Relaxed structures: YSc2In2N5

One point defect at a time was put into YSc2In2N5: Y-on-Sc antisite (site 2 of 2); Sc-on-In antisite (site 1 of 2). The perfect cell has 30 atoms. Its lattice was held, and the atoms relaxed.

A neutral Y-on-Sc antisite (site 2 of 2) in YSc2In2N5 (R3m), 30-atom cell, relaxed in r2SCAN (VASP):
30
Lattice="0 5.7167 0 -4.9508 2.8584 0 -1.6503 0.9528 13.3307" pbc="T T T"
Sc -1.669 2.848 0.041
Sc -4.951 2.88 0.041
Sc -3.282 5.706 0.041
N -4.951 6.67 1.246
N -1.65 0.953 1.256
N -3.3 3.811 1.256
In -4.951 4.768 2.609
In -1.647 4.762 2.608
In -3.304 7.62 2.609
N -4.951 2.859 3.934
N -1.651 2.858 3.934
N -3.3 5.717 3.934
In -1.65 0.952 5.284
In -3.3 3.811 5.284
In -4.951 6.67 5.285
N -3.3 1.906 6.607
N -4.951 4.764 6.607
N -1.65 4.764 6.606
Y -4.947 2.86 7.997
Y -1.65 2.854 7.997
Y -3.304 5.719 7.997
N -1.65 0.997 9.423
N -3.339 3.789 9.423
N -4.913 6.647 9.423
Sc -3.301 1.906 10.763
Sc -4.951 4.764 10.763
Y -1.65 4.764 10.776
N -1.65 2.795 12.075
N -4.896 2.89 12.075
N -3.355 5.748 12.075

A neutral Y-on-Sc antisite (site 2 of 2) in YSc2In2N5 (R3m), 30-atom cell, relaxed in PBEsol (VASP):
30
Lattice="0 5.6854 0 -4.9237 2.8427 0 -1.6412 0.9476 13.2374" pbc="T T T"
Sc -1.659 2.833 0.036
Sc -4.924 2.863 0.036
Sc -3.265 5.675 0.036
N -1.641 0.948 1.23
N -3.282 3.79 1.23
N -4.924 6.633 1.219
In -4.924 4.741 2.582
In -1.638 4.736 2.582
In -3.286 7.579 2.582
N -4.923 2.843 3.904
N -1.642 2.842 3.904
N -3.282 5.685 3.904
In -1.641 0.947 5.256
In -3.282 3.79 5.256
In -4.924 6.633 5.257
N -3.282 1.895 6.573
N -4.924 4.738 6.573
N -1.641 4.738 6.571
Y -4.921 2.844 7.949
Y -1.641 2.84 7.949
Y -3.285 5.687 7.949
N -1.641 0.991 9.361
N -3.32 3.769 9.361
N -4.886 6.611 9.361
Sc -3.282 1.895 10.69
Sc -4.924 4.738 10.69
Y -1.641 4.738 10.703
N -1.641 2.779 11.987
N -4.869 2.874 11.987
N -3.337 5.717 11.987

A neutral Sc-on-In antisite (site 1 of 2) in YSc2In2N5 (R3m), 30-atom cell, relaxed in r2SCAN (VASP):
30
Lattice="0 5.7167 0 -4.9508 2.8584 0 -1.6503 0.9528 13.3307" pbc="T T T"
Sc -4.947 2.856 0.008
Sc -1.654 2.856 0.008
Sc -3.301 5.721 0.008
N -1.697 0.98 1.252
N -3.3 3.757 1.251
N -4.904 6.696 1.251
Sc -3.3 1.906 2.635
In -4.951 4.764 2.589
In -1.65 4.764 2.589
N -4.939 2.852 3.922
N -1.662 2.852 3.922
N -3.3 5.73 3.922
In -1.643 0.948 5.285
In -3.3 3.82 5.285
In -4.958 6.665 5.285
N -3.301 1.906 6.625
N -4.951 4.764 6.624
N -1.65 4.764 6.624
Y -4.95 2.858 8.026
Y -1.651 2.858 8.027
Y -3.301 5.718 8.027
N -1.651 0.953 9.463
N -3.3 3.812 9.463
N -4.951 6.668 9.463
Sc -3.302 1.906 10.765
Sc -4.951 4.763 10.764
Sc -1.649 4.765 10.764
N -4.951 2.858 12.027
N -1.65 2.858 12.045
N -3.301 5.717 12.045

A neutral Sc-on-In antisite (site 1 of 2) in YSc2In2N5 (R3m), 30-atom cell, relaxed in PBEsol (VASP):
30
Lattice="0 5.6854 0 -4.9237 2.8427 0 -1.6412 0.9476 13.2374" pbc="T T T"
Sc -4.92 2.84 0.003
Sc -1.645 2.84 0.003
Sc -3.283 5.69 0.003
N -1.695 0.978 1.228
N -3.282 3.729 1.228
N -4.87 6.664 1.228
Sc -3.282 1.895 2.615
In -4.924 4.738 2.56
In -1.641 4.738 2.56
N -4.911 2.835 3.891
N -1.654 2.835 3.891
N -3.282 5.7 3.891
In -1.632 0.942 5.256
In -3.282 3.801 5.256
In -4.933 6.628 5.256
N -3.283 1.895 6.59
N -4.924 4.738 6.59
N -1.641 4.738 6.59
Y -4.922 2.842 7.976
Y -1.642 2.842 7.978
Y -3.282 5.687 7.978
N -1.642 0.948 9.401
N -3.281 3.791 9.401
N -4.924 6.632 9.401
Sc -3.284 1.896 10.693
Sc -4.924 4.736 10.692
Sc -1.64 4.739 10.692
N -4.924 2.843 11.937
N -1.641 2.843 11.958
N -3.282 5.686 11.958
